Relaxed structures: FeCoPtNi

A uniaxial stress strained FeCoPtNi along [010]. Positive strain is tensile. Indices refer to the conventional cell of the ordered crystal (Pmmm). On the tetragonal axes of the simpler crystal in which Fe and Co aren't told apart, [010] is of the type <100>. The atoms and the rest of the lattice relaxed, so that the only stress is the imposed one.

FeCoPtNi (Pmmm), -0.5% uniaxial strain along [010], spin-polarized, relaxed in PBEsol (VASP):
{"group": "Pmmm", "cell": {"a": 3.59, "b": 3.591, "c": 3.691}, "sites": [["Co", "1f", 0.5, 0.5, 0], ["Fe", "1a", 0, 0, 0], ["Ni", "1g", 0, 0.5, 0.5], ["Pt", "1d", 0.5, 0, 0.5]]}

FeCoPtNi (Pmmm), -1.5% uniaxial strain along [010], spin-polarized, relaxed in PBEsol (VASP):
{"group": "Pmmm", "cell": {"a": 3.554, "b": 3.608, "c": 3.703}, "sites": [["Co", "1f", 0.5, 0.5, 0], ["Fe", "1a", 0, 0, 0], ["Ni", "1g", 0, 0.5, 0.5], ["Pt", "1d", 0.5, 0, 0.5]]}

FeCoPtNi (Pmmm), -1.5% uniaxial strain along [010], other dimensions held, spin-polarized, relaxed in PBEsol (VASP):
{"group": "Pmmm", "cell": {"a": 3.554, "b": 3.583, "c": 3.685}, "sites": [["Co", "1f", 0.5, 0.5, 0], ["Fe", "1a", 0, 0, 0], ["Ni", "1g", 0, 0.5, 0.5], ["Pt", "1d", 0.5, 0, 0.5]]}
